Computed properties of NaInW2O8 (P2)

NaInW2O8 was built from CuInW2O8 (P2; itself made from ZnWO4 by substitution) by replacing Cu by Na.

How was it computed?
Structure relaxed by PBEsol in the program VASP. Also run on that structure: G0W0@PBEsol (VASP). Relaxed separately: the machine-learned potential PET-OMAD-S+D3(BJ).

Computing times, on virtual CPUs of a shared server
Method | k-points | One run
PBEsol (VASP) | 5×4×5 | 4.4 min on 2 CPUs
r2SCAN (VASP) | 5×4×5 | 13 min on 4 CPUs
HSE06 (VASP) | 3×2×3 | 12 min on 6 CPUs
G0W0@PBEsol (VASP) | 2×2×2 | 26 min on 16 CPUs
PET-OMAD-S+D3(BJ) | n/a | 1 s on 1 CPU
One run is the wall time to compute the 12-atom cell from scratch, at fixed geometry with those k-points, plus any analysis of its bands, orbitals and charges, which differs between methods.

The G0W0@PBEsol k-mesh misses a band edge, which was reached by a step of 0.12 eV along the PBEsol bands. Spin-orbit coupling is left out of the properties listed below, though the crystal holds W.

Where are the atoms?
data_NaInW2O8
_symmetry_space_group_name_H-M 'P2'
_symmetry_Int_Tables_number 3
_cell_length_a 4.951
_cell_length_b 5.844
_cell_length_c 5.056
_cell_angle_alpha 90
_cell_angle_beta 91.2
_cell_angle_gamma 90
loop_
_atom_site_label
_atom_site_fract_x
_atom_site_fract_y
_atom_site_fract_z
O1 0.2198 0.1059 0.1899
O2 0.1863 0.9053 0.6948
O3 0.2469 0.3622 0.6469
O4 0.2489 0.6211 0.1252
Na1 0.5 0.6941 0.5
In1 0.5 0.3275 0
W1 0 0.1701 0.5
W2 0 0.8192 0

What does the calculation predict?
Band gap (eV): PBEsol gives 2.97, G0W0@PBEsol gives 4.56
Formation energy (eV/atom): PBEsol gives −2.114
Volume per atom (Å³): PBEsol gives 12.19, PET-OMAD-S+D3(BJ) gives 11.95
Bulk modulus (GPa): PET-OMAD-S+D3(BJ) gives 120

In PBEsol the gap is indirect; the valence edge is mainly O p.

What has been measured?
A sample of this composition has been made, with a cell that fits P2/c (Klevtsov et al., 1970).

What is known of its stability?
At 0 K, PET-OMAD-S+D3(BJ) finds no imaginary vibration in a supercell of 48 atoms.